Relaxed structures: Ni2AuSn

In Ni2AuSn, every Sn atom was replaced by Ga, Ag or Pb. Each began in the structure of Ni2AuSn, and the atoms and the lattice relaxed within its symmetry.

Ni2AuSn (Fm-3m), relaxed in r2SCAN (VASP):
{"group": "Fm-3m", "cell": {"a": 6.138}, "sites": [["Au", "4a", 0, 0, 0], ["Ni", "8c", 0.25, 0.25, 0.25], ["Sn", "4b", 0, 0, 0.5]]}

Ni2AuSn (Fm-3m), relaxed in BEEF-vdW (VASP):
{"group": "Fm-3m", "cell": {"a": 6.242}, "sites": [["Au", "4a", 0, 0, 0], ["Ni", "8c", 0.25, 0.25, 0.25], ["Sn", "4b", 0, 0, 0.5]]}

Ni2AuSn (Fm-3m), relaxed in LDA (GPAW):
{"group": "Fm-3m", "cell": {"a": 6.051}, "sites": [["Au", "4a", 0, 0, 0], ["Ni", "8c", 0.25, 0.25, 0.25], ["Sn", "4b", 0, 0, 0.5]]}

Ni2AuGa (Fm-3m), unstable to distortion according to a learned potential, relaxed in PBEsol (VASP):
{"group": "Fm-3m", "cell": {"a": 5.901}, "sites": [["Au", "4a", 0, 0, 0], ["Ga", "4b", 0, 0, 0.5], ["Ni", "8c", 0.25, 0.25, 0.25]]}

Ni2AuGa (Fm-3m), unstable to distortion according to a learned potential, relaxed in BEEF-vdW (VASP):
{"group": "Fm-3m", "cell": {"a": 6.031}, "sites": [["Au", "4a", 0, 0, 0], ["Ga", "4b", 0, 0, 0.5], ["Ni", "8c", 0.25, 0.25, 0.25]]}

Ni2AuGa (Fm-3m), unstable to distortion according to a learned potential, relaxed in LDA (GPAW):
{"group": "Fm-3m", "cell": {"a": 5.86}, "sites": [["Au", "4a", 0, 0, 0], ["Ga", "4b", 0, 0, 0.5], ["Ni", "8c", 0.25, 0.25, 0.25]]}

Ni2AuAg (Fm-3m), spin-polarized, relaxed in PBEsol (VASP):
{"group": "Fm-3m", "cell": {"a": 6.002}, "sites": [["Ag", "4b", 0, 0, 0.5], ["Au", "4a", 0, 0, 0], ["Ni", "8c", 0.25, 0.25, 0.25]]}

Ni2AuAg (Fm-3m), spin-polarized, relaxed in BEEF-vdW (VASP):
{"group": "Fm-3m", "cell": {"a": 6.169}, "sites": [["Ag", "4b", 0, 0, 0.5], ["Au", "4a", 0, 0, 0], ["Ni", "8c", 0.25, 0.25, 0.25]]}

Ni2AuAg (Fm-3m), spin-polarized, relaxed in LDA (GPAW):
{"group": "Fm-3m", "cell": {"a": 5.951}, "sites": [["Ag", "4b", 0, 0, 0.5], ["Au", "4a", 0, 0, 0], ["Ni", "8c", 0.25, 0.25, 0.25]]}

Ni2AuPb (Fm-3m), relaxed in r2SCAN (VASP):
{"group": "Fm-3m", "cell": {"a": 6.251}, "sites": [["Au", "4a", 0, 0, 0], ["Ni", "8c", 0.25, 0.25, 0.25], ["Pb", "4b", 0, 0, 0.5]]}

Ni2AuPb (Fm-3m), relaxed in BEEF-vdW (VASP):
{"group": "Fm-3m", "cell": {"a": 6.38}, "sites": [["Au", "4a", 0, 0, 0], ["Ni", "8c", 0.25, 0.25, 0.25], ["Pb", "4b", 0, 0, 0.5]]}

Ni2AuPb (Fm-3m), relaxed in LDA (GPAW):
{"group": "Fm-3m", "cell": {"a": 6.148}, "sites": [["Au", "4a", 0, 0, 0], ["Ni", "8c", 0.25, 0.25, 0.25], ["Pb", "4b", 0, 0, 0.5]]}

Ni2AuAg (Fm-3m), held on the lattice of Ni2AuSn, spin-polarized, relaxed in r2SCAN (VASP):
{"group": "Fm-3m", "cell": {"a": 6.138}, "sites": [["Ag", "4b", 0, 0, 0.5], ["Au", "4a", 0, 0, 0], ["Ni", "8c", 0.25, 0.25, 0.25]]}

Ni2AuAg (Fm-3m), held on the lattice of Ni2AuSn, spin-polarized, relaxed in PBEsol (VASP):
{"group": "Fm-3m", "cell": {"a": 6.104}, "sites": [["Ag", "4b", 0, 0, 0.5], ["Au", "4a", 0, 0, 0], ["Ni", "8c", 0.25, 0.25, 0.25]]}

Ni2AuAg (Fm-3m), held on the lattice of Ni2AuSn, spin-polarized, relaxed in BEEF-vdW (VASP):
{"group": "Fm-3m", "cell": {"a": 6.242}, "sites": [["Ag", "4b", 0, 0, 0.5], ["Au", "4a", 0, 0, 0], ["Ni", "8c", 0.25, 0.25, 0.25]]}

Ni2AuAg (Fm-3m), held on the lattice of Ni2AuSn, spin-polarized, relaxed in LDA (GPAW):
{"group": "Fm-3m", "cell": {"a": 6.051}, "sites": [["Ag", "4b", 0, 0, 0.5], ["Au", "4a", 0, 0, 0], ["Ni", "8c", 0.25, 0.25, 0.25]]}
